Computed properties of Pt4InGa3Ge4 (P-43m)

Pt4InGa3Ge4 was modelled from PtGaGe (F-43m) by replacing 25% of the Ga by Al in an ordered pattern, then replacing Al by In.

Our DFT code relaxed the cell in r2SCAN, with our DFT code's soft PAW datasets, plane waves to 500 eV, Gaussian smearing of 0.1 eV. A copy was also relaxed with the hybrid HSE06 (our DFT code) and PBEsol (our DFT code).

Computing times, on virtual CPUs of a shared Intel Xeon server
Method | k-points | One run
r2SCAN (our DFT code) | 6×6×6 | 2.8 min on 1 CPU
PBEsol (our DFT code) | 6×6×6 | 2.2 min on 1 CPU
r2SCAN+SOC (our DFT code) | 6×6×6 | 2.5 min on 4 CPUs
mBEEF (VASP) | 6×6×6 | not given
HSE06 (our DFT code) | 6×6×6 | 3.4 min on 12 CPUs
One run is the wall time to compute the 12-atom cell from scratch, at fixed geometry with those k-points, plus any analysis of its bands, orbitals and charges, which differs between methods.

HSE06 tends to make a metal's bands too wide and its moments too large, so a GGA is often nearer to measurement. The density of states is a broadened average over interpolated bands, and can be 20% or more from the value at the Fermi level itself.

The crystal is cubic (P-43m). Its primitive cell in POSCAR format:
Pt4InGa3Ge4
1.0
0 4.2666 -4.2666
0 4.2666 4.2666
6.0339 0 0
In Ga Ge Pt
1 3 4 4
Direct
0.25 0.25 0.25
0.25 0.75 0.75
0.75 0.25 0.75
0.75 0.75 0.25
0.75 0.75 0.75
0.75 0.25 0.25
0.25 0.75 0.25
0.25 0.25 0.75
0.9917 0.9917 0.9917
0.9917 0.5083 0.5083
0.5083 0.9917 0.5083
0.5083 0.5083 0.9917

Formation energy (eV/atom): r2SCAN gives −0.463, HSE06 gives −0.539, PBEsol gives −0.465
Volume per atom (Å³): r2SCAN gives 18.31, HSE06 gives 18.28, PBEsol gives 18.17
Bulk modulus (GPa): PBEsol gives 127
Density of states within 0.4 eV of E_F (states/eV per atom): r2SCAN gives 0.30, HSE06 gives 0.26, PBEsol gives 0.32
Shear modulus (GPa): PBEsol gives 25
Debye temperature from elasticity (K): PBEsol gives 199

It has no band gap in r2SCAN. It has none in HSE06 either.

At 0 K, r2SCAN finds no imaginary vibration at the zone centre.